ZrPtPdZn (I-4m2)

This crystal was derived from ScPtPdZn (I-4m2) by replacing Sc by Zr.

We optimised the atoms and lattice with plane-wave r2SCAN in our DFT code, keeping the symmetry. For comparison we relaxed it with PBEsol (our DFT code).

Computing times, on virtual CPUs of a shared AMD EPYC server
Method | k-points | One run
r2SCAN (our DFT code) | 13×13×13 | 90 s on 1 CPU
PBEsol (our DFT code) | 13×13×13 | 59 s on 1 CPU
r2SCAN-L (VASP) | 13×13×13 | not given
revTPSS (VASP) | 13×13×13 | not given
HSE06 (our DFT code) | 11×11×11 | 48 s on 8 CPUs
HISS (our DFT code) | 11×11×11 | 44 s on 8 CPUs
One run is the wall time to compute the 4-atom cell from scratch, at fixed geometry with those k-points, plus any analysis of its bands, orbitals and charges, which differs between methods.

The plasma energy is the unscreened one, from the bands' slopes on the Fermi surface, which was sampled on a fine grid of its own, and not on the k-mesh. It is not the plasmon's energy, which is shifted by transitions between bands. Among metals that have been measured, Drude fits to optical data mostly come within 10% of such values for simple and noble metals. They are up to about 40% lower for transition metals and their compounds, and lower still for strongly correlated ones. The mean over directions is a root mean square, and can be far from the value in any one direction: here the values in the basal plane and along c differ by a factor of up to 2.0. Spin-orbit coupling can matter with Pt: in tests on metals with 5d elements, it lowered the plasma energy by 5% typically and 17% at most. The resistivity is only the part that phonons cause in a perfect, ordered crystal, by the Boltzmann equation with harmonic phonons and no thermal expansion. In tests, half of 74 compounds measured 1.1 to 2 times r2SCAN's value, or 1.2 to 2.1 times PBEsol's, in part from their defects. A quarter measured more, carbides often several times as much, and a few about a third less than was computed. Spin-orbit coupling is left out, and can matter with Pt: in tests with Ta, W, Re, Ir and Pt, leaving it out put the resistivity 4 to 36% low. The mean over directions is the inverse of the mean conductivity, and is near a polycrystal's value.

data_ZrPtPdZn
_symmetry_space_group_name_H-M 'I-4m2'
_symmetry_Int_Tables_number 119
_cell_length_a 4.1
_cell_length_b 4.1
_cell_length_c 7.673
_cell_angle_alpha 90
_cell_angle_beta 90
_cell_angle_gamma 90
loop_
_atom_site_label
_atom_site_fract_x
_atom_site_fract_y
_atom_site_fract_z
Zr1 0 0 0
Zn1 0 0 0.5
Pd1 0.5 0 0.25
Pt1 0 0.5 0.25

Formation energy (eV/atom): r2SCAN gives −0.838, PBEsol gives −0.797
Volume per atom (Å³): r2SCAN gives 16.12, PBEsol gives 15.77
Resistivity from phonons at 300 K (mean over directions), in μΩ cm: r2SCAN gives 44.1
Drude plasma energy (mean over directions), in eV: r2SCAN gives 2.39, PBEsol gives 2.10

It has no band gap in r2SCAN. It has none in HSE06 or HISS either. BLYP in the program VASP disagrees on the volume per atom, giving 17.49 Å³.

At 0 K, r2SCAN finds no imaginary vibration in a supercell of 256 atoms.